Crystal record: BiTaTe4 (R-3m)

BiTaTe4 was derived from BiNbTe4 (P21/m; itself made from MoTe2 by substitution) by replacing Nb by Sb, then replacing Sb by Ta.

The geometry is from PBEsol (VASP, 500 eV cutoff) under symmetry constraints.

Computing times, on virtual CPUs of a shared server
Method | k-points | One run
PBEsol (VASP) | 10×10×3 | 2.4 min on 2 CPUs
r2SCAN (VASP) | 10×10×3 | 8.9 min on 2 CPUs
HSE06 (VASP) | 5×5×2 | 5.6 min on 8 CPUs
One run is the wall time to compute the 6-atom cell from scratch, at fixed geometry with those k-points, plus any analysis of its bands, orbitals and charges, which differs between methods.

The cell's proportions changed by 44% as it relaxed. The density of states is a broadened average over interpolated bands, and can be 20% or more from the value at the Fermi level itself.

Method | Formation energy (eV/atom) | Volume per atom (Å³) | Density of states at E_F (states/eV per atom)
PBEsol | −0.114 | 28.74 | 0.66

It has no band gap in PBEsol, and the states at the Fermi level are mainly Te p and Ta d. Local-orbital PBE in the program CP2K disagrees on the volume per atom, giving 32.89 Å³. The machine-learned potential SevenNet-0 has no result, as it relaxes the crystal to another structure.

The crystal is trigonal (R-3m). Its primitive cell in extended XYZ format, in Å:
6
Lattice="-3.2778 1.9041 -0.3646 -3.2778 -1.9041 -0.3646 0.6671 0 13.8901" pbc="T T T"
Ta -1.305 0.952 6.763
Te -2.92 -0.952 11.337
Te -2.968 0.952 1.824
Te -3.685 0.952 8.264
Te -2.204 -0.952 4.897
Bi -1.639 -0.952 -0.182